Relaxed structures: In5AlP4Sb2

In In5AlP4Sb2, a fraction x of the P atoms was replaced by As. Every composition used one cell of 12 atoms with 4 of these sites, and the atoms and the lattice relaxed.

In5AlP4Sb2 (Pm), relaxed in SG4 (VASP):
{"group": "Pm", "cell": {"a": 7.372, "b": 4.255, "c": 10.431, "beta": 90.04}, "sites": [["Al", "1b", 0.1677, 0.5, 0.311], ["In", "1a", 0.002, 0, 0.0066], ["In", "1a", 0.3312, 0, 0.6797], ["In", "1a", 0.665, 0, 0.3144], ["In", "1b", 0.4981, 0.5, 0.0001], ["In", "1b", 0.8351, 0.5, 0.6863], ["P", "1a", 0.0017, 0, 0.7624], ["P", "1a", 0.666, 0, 0.0723], ["P", "1b", 0.1677, 0.5, 0.0848], ["P", "1b", 0.4982, 0.5, 0.7552], ["Sb", "1a", 0.3193, 0, 0.4101], ["Sb", "1b", 0.848, 0.5, 0.4172]]}

In5AlAsP3Sb2 (Pm), relaxed in PBEsol (VASP):
{"group": "Pm", "cell": {"a": 7.434, "b": 4.29, "c": 10.502, "beta": 90.01}, "sites": [["Al", "1b", 0.1666, 0.5, 0.3096], ["As", "1b", 0.499, 0.5, 0.7552], ["In", "1a", 0.0015, 0, 0.0061], ["In", "1a", 0.3245, 0, 0.6753], ["In", "1a", 0.6658, 0, 0.3176], ["In", "1b", 0.4985, 0.5, 0.0061], ["In", "1b", 0.8421, 0.5, 0.6838], ["P", "1a", 0.0013, 0, 0.7625], ["P", "1a", 0.6674, 0, 0.0761], ["P", "1b", 0.1661, 0.5, 0.0843], ["Sb", "1a", 0.3184, 0, 0.4069], ["Sb", "1b", 0.8489, 0.5, 0.4165]]}

In5AlAsP3Sb2 (Pm), relaxed in SG4 (VASP):
{"group": "Pm", "cell": {"a": 7.42, "b": 4.282, "c": 10.483, "beta": 90.01}, "sites": [["Al", "1b", 0.1667, 0.5, 0.309], ["As", "1b", 0.4989, 0.5, 0.7551], ["In", "1a", 0.0015, 0, 0.0066], ["In", "1a", 0.324, 0, 0.6753], ["In", "1a", 0.666, 0, 0.3171], ["In", "1b", 0.4984, 0.5, 0.0063], ["In", "1b", 0.8423, 0.5, 0.6844], ["P", "1a", 0.0013, 0, 0.7629], ["P", "1a", 0.6673, 0, 0.0756], ["P", "1b", 0.166, 0.5, 0.0841], ["Sb", "1a", 0.318, 0, 0.4066], ["Sb", "1b", 0.8496, 0.5, 0.4168]]}

In5AlAs2P2Sb2 (Pm), relaxed in PBEsol (VASP):
{"group": "Pm", "cell": {"a": 7.477, "b": 4.314, "c": 10.57, "beta": 90.01}, "sites": [["Al", "1b", 0.1666, 0.5, 0.3174], ["As", "1b", 0.1667, 0.5, 0.0851], ["As", "1b", 0.5001, 0.5, 0.755], ["In", "1a", 0.3251, 0, 0.6774], ["In", "1a", 0.6659, 0, 0.3163], ["In", "1a", 0.9958, 0, 0.0018], ["In", "1b", 0.5046, 0.5, 0.004], ["In", "1b", 0.8411, 0.5, 0.6817], ["P", "1a", 0.6673, 0, 0.0758], ["P", "1a", 0.9998, 0, 0.7595], ["Sb", "1a", 0.3211, 0, 0.4101], ["Sb", "1b", 0.846, 0.5, 0.4159]]}

In5AlAs2P2Sb2 (Pm), relaxed in SG4 (VASP):
{"group": "Pm", "cell": {"a": 7.464, "b": 4.306, "c": 10.552, "beta": 90.01}, "sites": [["Al", "1b", 0.1666, 0.5, 0.3171], ["As", "1b", 0.1668, 0.5, 0.0851], ["As", "1b", 0.5001, 0.5, 0.7549], ["In", "1a", 0.3248, 0, 0.6775], ["In", "1a", 0.666, 0, 0.3158], ["In", "1a", 0.9956, 0, 0.0021], ["In", "1b", 0.5047, 0.5, 0.004], ["In", "1b", 0.8414, 0.5, 0.6822], ["P", "1a", 0.6671, 0, 0.0754], ["P", "1a", 0.9997, 0, 0.7598], ["Sb", "1a", 0.3208, 0, 0.41], ["Sb", "1b", 0.8464, 0.5, 0.4162]]}

In5AlAs3PSb2 (Pm), relaxed in PBEsol (VASP):
{"group": "Pm", "cell": {"a": 7.519, "b": 4.341, "c": 10.63, "beta": 90.04}, "sites": [["Al", "1b", 0.1672, 0.5, 0.3195], ["As", "1a", 0.0007, 0, 0.7599], ["As", "1b", 0.1681, 0.5, 0.0881], ["As", "1b", 0.5, 0.5, 0.7554], ["In", "1a", 0.3322, 0, 0.6752], ["In", "1a", 0.6647, 0, 0.3146], ["In", "1a", 0.9956, 0, 0.0081], ["In", "1b", 0.5045, 0.5, 0.0038], ["In", "1b", 0.8349, 0.5, 0.6774], ["P", "1a", 0.6656, 0, 0.0754], ["Sb", "1a", 0.3221, 0, 0.4099], ["Sb", "1b", 0.8443, 0.5, 0.4128]]}

In5AlAs3PSb2 (Pm), relaxed in SG4 (VASP):
{"group": "Pm", "cell": {"a": 7.506, "b": 4.333, "c": 10.613, "beta": 90.05}, "sites": [["Al", "1b", 0.1671, 0.5, 0.3192], ["As", "1a", 0.0008, 0, 0.7602], ["As", "1b", 0.1683, 0.5, 0.0881], ["As", "1b", 0.4999, 0.5, 0.7553], ["In", "1a", 0.3321, 0, 0.6752], ["In", "1a", 0.6646, 0, 0.314], ["In", "1a", 0.9956, 0, 0.0086], ["In", "1b", 0.5046, 0.5, 0.0039], ["In", "1b", 0.835, 0.5, 0.6778], ["P", "1a", 0.6655, 0, 0.075], ["Sb", "1a", 0.3218, 0, 0.4097], ["Sb", "1b", 0.8445, 0.5, 0.4129]]}

In5AlAs4Sb2 (Pm), relaxed in PBEsol (VASP):
{"group": "Pm", "cell": {"a": 7.564, "b": 4.369, "c": 10.681, "beta": 90.05}, "sites": [["Al", "1b", 0.1672, 0.5, 0.319], ["As", "1a", 0.0019, 0, 0.7594], ["As", "1a", 0.6659, 0, 0.0762], ["As", "1b", 0.1676, 0.5, 0.0882], ["As", "1b", 0.4987, 0.5, 0.7523], ["In", "1a", 0.0021, 0, 0.0063], ["In", "1a", 0.3314, 0, 0.6732], ["In", "1a", 0.6649, 0, 0.3217], ["In", "1b", 0.498, 0.5, 0.9999], ["In", "1b", 0.8357, 0.5, 0.6793], ["Sb", "1a", 0.3202, 0, 0.4091], ["Sb", "1b", 0.8463, 0.5, 0.4154]]}

In5AlAs4Sb2 (Pm), relaxed in SG4 (VASP):
{"group": "Pm", "cell": {"a": 7.552, "b": 4.362, "c": 10.664, "beta": 90.05}, "sites": [["Al", "1b", 0.1671, 0.5, 0.3188], ["As", "1a", 0.0021, 0, 0.7597], ["As", "1a", 0.6659, 0, 0.0758], ["As", "1b", 0.1678, 0.5, 0.0883], ["As", "1b", 0.4986, 0.5, 0.7521], ["In", "1a", 0.0022, 0, 0.0067], ["In", "1a", 0.3313, 0, 0.6731], ["In", "1a", 0.6649, 0, 0.3214], ["In", "1b", 0.4978, 0.5, 0.9998], ["In", "1b", 0.8358, 0.5, 0.6797], ["Sb", "1a", 0.3198, 0, 0.4089], ["Sb", "1b", 0.8467, 0.5, 0.4156]]}
